Relaxed structures: Ge5Si3C4

The amount of Ga in Ge5Si3C4 was varied, by putting it in place of one Ge atom (site 2 of 5) in cells of 24 and 12 atoms. In each cell the atoms and the lattice relaxed.

Ga substituting for Ge (site 2 of 5) in Ge5Si3C4 (Pm), 10% Ga, relaxed in PBE (GPAW):
24
Lattice="0 -6.8273 0 -6.1436 -3.4136 0.0487 0.0689 3.4136 -8.6015" pbc="T T T"
Ge -0.669 -1.704 -8.114
Ge -0.669 1.704 -8.114
Si -4.375 -3.414 -7.941
Si -4.422 0 -7.922
Si -0.642 -1.671 -5.685
Si -0.642 1.671 -5.685
Ga -4.357 -6.827 -5.497
Ge -4.301 -3.414 -5.486
Si -2.04 0 -5.073
Si -1.962 -3.414 -5.047
C -5.16 -5.072 -4.721
C -5.16 -1.756 -4.721
Ge -5.121 -8.548 -2.713
Ge -1.991 -6.827 -2.704
Ge -5.121 -5.106 -2.713
Ge -1.989 -3.414 -2.674
C -3.08 -5.123 -2.148
C -3.08 -1.704 -2.148
C -6.096 -6.827 -1.903
C -6.114 -3.414 -1.897
C -6.076 -3.414 -0.36
C -6.055 -6.827 -0.349
Ge -3.066 -5.097 -0.16
Ge -3.066 -1.731 -0.16

Ga substituting for Ge (site 2 of 5) in Ge5Si3C4 (Pm), 20% Ga, relaxed in PBE (GPAW) (doubtful):
12
Lattice="0 -3.3653 0 6.2002 0 -0.0721 -0.1017 0 8.6527" pbc="T T T"
Ge 5.475 -1.683 0.437
Si 1.667 0 0.643
Si 5.507 -1.683 2.882
Ga 1.734 0 3.097
Si 4.07 0 3.477
C 0.882 -1.683 3.891
Ge 0.926 -1.683 5.864
Ge 4.103 0 5.856
C 2.996 -1.683 6.419
C -0.055 0 6.697
C -0.004 0 8.229
Ge 3.038 -1.683 8.39
